Relaxed structures: Y2Ru3Cu

In Y2Ru3Cu, every Ru atom was replaced by Rh, Ir or Pt. Each began in the structure of Y2Ru3Cu, and the atoms and the lattice relaxed within its symmetry.

Y2Ru3Cu (R-3m), relaxed in LDA (Quantum ESPRESSO):
{"group": "R-3m", "cell": {"a": 5.17, "c": 12.771}, "sites": [["Cu", "3a", 0, 0, 0], ["Ru", "9d", 0, 0.5, 0.5], ["Y", "6c", 0, 0, 0.3772]]}

Y2Rh3Cu (R-3m), relaxed in LDA (Quantum ESPRESSO):
{"group": "R-3m", "cell": {"a": 5.309, "c": 12.07}, "sites": [["Cu", "3a", 0, 0, 0], ["Rh", "9d", 0, 0.5, 0.5], ["Y", "6c", 0, 0, 0.3727]]}

Y2Ir3Cu (R-3m), relaxed in LDA (Quantum ESPRESSO):
{"group": "R-3m", "cell": {"a": 5.328, "c": 12.177}, "sites": [["Cu", "3a", 0, 0, 0], ["Ir", "9d", 0, 0.5, 0.5], ["Y", "6c", 0, 0, 0.3742]]}

Y2Ir3Cu (R-3m), relaxed in r2SCAN (our DFT code):
{"group": "R-3m", "cell": {"a": 5.405, "c": 12.349}, "sites": [["Cu", "3a", 0, 0, 0], ["Ir", "9d", 0, 0.5, 0.5], ["Y", "6c", 0, 0, 0.374]]}

Y2Pt3Cu (R-3m), relaxed in LDA (Quantum ESPRESSO):
{"group": "R-3m", "cell": {"a": 5.39, "c": 12.278}, "sites": [["Cu", "3a", 0, 0, 0], ["Pt", "9d", 0, 0.5, 0.5], ["Y", "6c", 0, 0, 0.3738]]}

Y2Pt3Cu (R-3m), relaxed in r2SCAN (our DFT code):
{"group": "R-3m", "cell": {"a": 5.486, "c": 12.451}, "sites": [["Cu", "3a", 0, 0, 0], ["Pt", "9d", 0, 0.5, 0.5], ["Y", "6c", 0, 0, 0.3733]]}

Y2Pt3Cu (R-3m), held on the lattice of Y2Ru3Cu, relaxed in PBEsol (our DFT code):
{"group": "R-3m", "cell": {"a": 5.212, "c": 12.908}, "sites": [["Cu", "3a", 0, 0, 0], ["Pt", "9d", 0, 0.5, 0.5], ["Y", "6c", 0, 0, 0.377]]}

Y2Pt3Cu (R-3m), held on the lattice of Y2Ru3Cu, relaxed in LDA (Quantum ESPRESSO):
{"group": "R-3m", "cell": {"a": 5.17, "c": 12.771}, "sites": [["Cu", "3a", 0, 0, 0], ["Pt", "9d", 0, 0.5, 0.5], ["Y", "6c", 0, 0, 0.3768]]}

Y2Pt3Cu (R-3m), held on the lattice of Y2Ru3Cu, relaxed in r2SCAN (our DFT code):
{"group": "R-3m", "cell": {"a": 5.247, "c": 13.046}, "sites": [["Cu", "3a", 0, 0, 0], ["Pt", "9d", 0, 0.5, 0.5], ["Y", "6c", 0, 0, 0.3773]]}
